Relaxed structures: Pt3S2Se2Te2

Films of Pt3S2Se2Te2 with (010) faces were cut to different thicknesses. Each has the bulk's composition, and bare surfaces. Indices refer to the conventional cell of the ordered crystal (Cm). The in-plane lattice was held at the bulk's, and all atoms relaxed.

The (010) surface of Pt3S2Se2Te2 (Cm), 3.8 Å film, relaxed in PBEsol:
18
Lattice="4.976 -0.0024 0 -0.4616 19.6862 0 0 0 14.923" pbc="T T F"
Se 1.018 7.972 4.848
S 3.548 11.96 5.044
Pt -0.216 10.02 5.254
Pt 4.742 6.317 6.147
Se 1.49 11.575 6.092
Te 3.151 8.312 6.266
Pt -0.22 13.29 6.474
Te 3.34 4.219 6.61
S 0.997 14.97 7.432
S 1.224 5.127 7.499
Te 3.112 14.049 8.31
Pt 0.006 3.438 8.439
Te 2.913 18.134 8.669
Se 1.712 1.716 8.814
Pt 4.509 16.146 8.792
Pt 0.009 0.163 9.664
S 3.77 2.102 9.859
Se 0.78 17.805 10.091

The (010) surface of Pt3S2Se2Te2 (Cm), 5.8 Å film, relaxed in PBEsol:
27
Lattice="4.976 -0.0024 0 -0.4616 19.6862 0 0 0 16.8453" pbc="T T F"
Te 3.338 18.358 6.159
Se 1.57 1.394 6.457
Pt -0.215 16.247 6.641
Te 3.5 5.325 6.664
Pt 0.043 3.288 6.846
Se 0.929 7.76 6.818
S 1.01 14.319 6.799
Pt -0.225 9.891 6.934
S 3.546 11.813 6.896
Pt 0.109 0.078 7.993
S 3.603 1.954 7.985
Se 1.126 17.729 8.049
Te 3.064 15.178 8.434
Se 1.372 11.104 8.542
Pt -0.238 13.131 8.468
Te 3.13 8.649 8.611
Pt 4.687 6.538 8.692
S 1.121 4.524 8.867
Pt 4.618 3.009 9.936
Pt -0.082 16.541 9.955
S 3.518 11.916 10.099
S 0.927 14.483 10.07
Pt -0.228 10.012 10.196
Te 3.515 18.677 10.184
Se 0.843 0.934 10.289
Te 3.222 5.143 10.365
Se 0.935 7.897 10.461

The (010) surface of Pt3S2Se2Te2 (Cm), 7.7 Å film, relaxed in PBEsol:
36
Lattice="4.976 -0.0024 0 -0.4616 19.6862 0 0 0 18.7676" pbc="T T F"
Se 0.693 0.944 6.025
S 3.8 11.793 6.379
Te 3.339 18.803 6.55
Te 3.832 4.981 6.601
Se 1.071 7.691 6.571
Pt -0.108 9.833 6.631
S 0.755 14.575 6.553
Pt -0.282 16.583 6.735
Pt 0.155 2.891 7.255
Pt 4.66 13.146 8.132
Te 3.054 15.24 8.238
Te 3.29 8.623 8.261
Se 1.24 11.109 8.29
Pt 4.792 6.495 8.512
Se 0.858 17.799 8.56
Pt 0.046 0.244 8.668
S 1.015 4.446 8.813
S 3.675 2.119 8.984
S 3.442 11.964 9.783
S 0.786 14.288 9.954
Pt -0.185 10.089 10.099
Se 1.088 7.957 10.208
Pt 4.563 16.337 10.256
Se 1.469 1.265 10.478
Te 3.283 5.397 10.528
Te 3.06 18.465 10.505
Pt 4.89 3.303 10.635
Pt -0.069 12.73 11.512
Pt -0.053 6.741 12.031
Pt -0.34 19.676 12.136
S 0.984 4.733 12.214
Te 3.569 8.962 12.216
Te 3.607 14.821 12.167
Se 0.838 17.534 12.197
S 4.029 1.95 12.387
Se 0.461 10.787 12.747
